Orthorhombic Dy2MnSi4 from first principles

The starting structure is that of Zr2CuSi4 (Cmcm), with Zr replaced by Dy, and Cu replaced by Mn.

Method
VASP relaxed the atoms and the lattice in PBE, with PBE PAW potentials (Si, Mn_pv, Dy_3), a 520 eV cutoff, Gaussian smearing of 0.1 eV and 7×7×1 k-points along the computed cell's own vectors. The spins are collinear and spin–orbit coupling is left out, so no moment has an orbital part. An atom's moment is the part within a sphere round it, so the atoms' moments needn't add up to the cell's. In a test, such moments on V to Ni lay typically 0.2 to 0.4 μB from measured ordered moments. In a test, a search of spin orders like the one below ended with antiparallel spins for three in four known antiferromagnets, and with parallel ones for seven in eight ferromagnets.

Computing times, on virtual CPUs of a shared server
Method | k-points | Work | Runs | Total CPU time
PBE (VASP) | 7×7×1 | 1 cell of 28 atoms, relaxed | 7 | 9.4 h
A total includes any relaxation, mostly from another method's geometry, and further runs for band edges, spin states, other properties or references, whose cells and meshes can differ.

The 4f electrons of Dy are frozen in the core, as in Dy³⁺, so no computed moment includes theirs. By Hund's rules the free ion has 10 μB, from spin and orbit together, and a crystal's field can lower that. The PBE formation energy is against the pure elements, each relaxed by the same method, and has no fitted corrections. In a test on known compounds, such values lay typically 0.05 eV per atom from measured enthalpies, and over 0.18 in one case of ten. It doesn't show whether the crystal is stable against other compounds.

Structure
The crystal is orthorhombic (Cmcm). Its 28-atom cell in extended XYZ format, in Å:
28
Lattice="0 0 -3.7853 -3.8279 0 0 0 36.5263 0" pbc="T T T"
Si 0 17.563 -2.839
Si -1.914 0.7 -0.946
Si -1.914 4.13 -2.839
Si 0 14.134 -0.946
Si -1.914 14.098 -2.839
Si 0 4.165 -0.946
Si 0 7.732 -2.839
Si -1.914 10.531 -0.946
Si -1.914 35.826 -2.839
Si 0 18.964 -0.946
Si 0 22.393 -2.839
Si -1.914 32.397 -0.946
Si 0 32.361 -2.839
Si -1.914 22.428 -0.946
Si -1.914 25.995 -2.839
Si 0 28.794 -0.946
Mn -1.914 9.121 -2.839
Mn 0 9.142 -0.946
Mn 0 27.384 -2.839
Mn -1.914 27.406 -0.946
Dy 0 11.772 -2.839
Dy -1.914 6.492 -0.946
Dy 0 1.783 -2.839
Dy -1.914 16.48 -0.946
Dy -1.914 30.035 -2.839
Dy 0 24.755 -0.946
Dy -1.914 20.046 -2.839
Dy 0 34.743 -0.946

Spin moments in μB, without the 4f electrons of Dy, in the same order of atoms:
PBE: 0.00 0.00 −0.01 −0.01 −0.01 −0.01 −0.08 −0.08 0.00 0.00 0.01 0.01 0.01 0.01 0.08 0.08 2.06 2.06 −2.06 −2.06 −0.08 −0.08 −0.01 −0.01 0.08 0.08 0.01 0.01

Results
Net spin moment of the 28-atom cell, without the 4f electrons of Dy: PBE gives 0.00 μB
Formation energy: PBE gives −0.462 eV/atom
Volume: PBE gives 18.90 Å³ per atom

In PBE the state given has antiparallel spins that cancel, and no gap or one of under 0.1 eV. Its spins started with sizes of 4 μB on Mn. The cell was doubled to hold this order. The crystal was first relaxed from a start with parallel spins, and two other patterns of signs were then tried at that geometry. The lower lay 3 meV per atom of Mn below the first state, so it was relaxed in its turn and is the one given. The first had parallel spins, with a net moment of 7.46 μB for this cell. So small a difference leaves the true order open. The relaxation kept the symmetry of the atoms and their starting spins. Any distortions of under 0.02 Å were then averaged out.